Monoclinic Ta4W4Mo3 from first principles

The starting structure is a calculated one from the Alexandria database (agm005703605).

How was it computed?
The geometry is from r2SCAN (our DFT code, 500 eV cutoff) under symmetry constraints. Single-point runs followed with the hybrid HSE06 (our DFT code). Values from PBEsol (our DFT code) and the machine-learned potential MACE-MPA-0 follow a separate relaxation.

Computing times, on virtual CPUs of a shared AMD EPYC server
Method | k-points | One run
r2SCAN (our DFT code) | 11×7×7 | 1.7 min on 2 CPUs
r2SCAN (VASP) | 11×7×7 | not given
PBEsol (our DFT code) | 11×7×7 | 2.3 min on 1 CPU
MGGAC (VASP) | 11×7×7 | not given
r2SCAN+rVV10 (our DFT code) | 11×7×7 | 58 s on 2 CPUs
HSE06 (our DFT code) | 10×7×7 | 63 s on 16 CPUs
HISS (our DFT code) | 10×7×7 | 60 s on 16 CPUs
MACE-MPA-0 | n/a | under 1 s on 1 CPU
One run is the wall time to compute the 11-atom cell from scratch, at fixed geometry with those k-points, plus any analysis of its bands, orbitals and charges, which differs between methods.

HSE06 tends to make a metal's bands too wide and its moments too large, so a GGA is often nearer to measurement. The density of states is a broadened average over interpolated bands, and can be 20% or more from the value at the Fermi level itself.

Where are the atoms?
{"space_group": "C2/m (No. 12)", "abc_angstrom": [28.695, 4.516, 2.798], "angles": [90, 93.35, 90], "sites": [["Mo", "2a", 0, 0, 0], ["Mo", "4i", 0.6353, 0, 0.0969], ["Ta", "4i", 0.0899, 0, 0.7335], ["Ta", "4i", 0.2733, 0, 0.188], ["W", "4i", 0.1806, 0, 0.443], ["W", "4i", 0.5448, 0, 0.3551]]}

What does the calculation predict?
Property | Method and value
Formation energy (eV/atom) | r2SCAN gives −0.092, PBEsol gives −0.094, MACE-MPA-0 gives −0.091
Volume per atom (Å³) | r2SCAN gives 16.45, PBEsol gives 16.17, MACE-MPA-0 gives 16.67
Bulk modulus (GPa) | PBEsol gives 271, MACE-MPA-0 gives 309
Density of states within 0.4 eV of E_F (states/eV per atom) | r2SCAN gives 0.53, HSE06 gives 0.45, PBEsol gives 0.52
Shear modulus (GPa) | PBEsol gives 110, MACE-MPA-0 gives 106
Debye temperature from elasticity (K) | PBEsol gives 343, MACE-MPA-0 gives 340

It has no band gap in r2SCAN. It has none in HSE06 or HISS either.

What is known of its stability?
At 0 K, PBEsol finds no imaginary vibration at the zone centre.